MgCdPb4S2Se4 (Cm)

This crystal was modelled from MgHg2SSe2 (Cmc21) by replacing Hg by Pb, then replacing 50% of the Mg by Cd in an ordered pattern.

The geometry is from r2SCAN (our DFT code, 500 eV cutoff) under symmetry constraints. Single-point runs followed with the hybrid HSE06 (VASP). Values from PBEsol (our DFT code) follow a separate relaxation.

Computing times, on virtual CPUs of a shared AMD EPYC server
Method | k-points | One run
r2SCAN (our DFT code) | 5×5×4 | 2.6 min on 1 CPU
PBEsol (our DFT code) | 5×5×4 | 1.8 min on 1 CPU
rSCAN (VASP) | 5×5×4 | not given
HLE17 (VASP) | 5×5×4 | not given
HSE06 (VASP) | 3×3×2 | not given
DD-r2SCANH (VASP) | 3×3×2 | not given
One run is the wall time to compute the 12-atom cell from scratch, at fixed geometry with those k-points, plus any analysis of its bands, orbitals and charges, which differs between methods. One run of DD-r2SCANH (VASP) leaves out the run for its permittivity.

Spin-orbit coupling is left out of the properties listed below, though the crystal holds Pb. The formation energy's elemental references include the S8 molecule.

The crystal is monoclinic, Cm (No. 8), with a = 6.212 Å, b = 17.292 Å, c = 6.245 Å, β = 90.0°. Its sites are Cd 2a (0.181, 0, 0.981); Mg 2a (0.823, 0, 0.485); S 2a (0.213, 0, 0.396), 2a (0.773, 0, 0.878); Se 4b (0.263, 0.1504, 0.903), 4b (0.240, 0.3532, 0.402); Pb 4b (0.265, 0.1587, 0.431), 4b (0.237, 0.3417, 0.931).

Property | Method and value
Band gap (eV) | r2SCAN gives 1.48, HSE06 gives 1.71, PBEsol gives 0.86
Formation energy (eV/atom) | r2SCAN gives −0.798, PBEsol gives −0.632
Volume per atom (Å³) | r2SCAN gives 27.95, PBEsol gives 26.59
Mean static permittivity | r2SCAN gives 38.1
Bulk modulus (GPa) | PBEsol gives 41
Harmonic-mean electron mass (m_e) | r2SCAN gives 0.265

In r2SCAN the valence edge is mainly Se p and Pb s.

At 0 K, r2SCAN finds no imaginary vibration at the zone centre.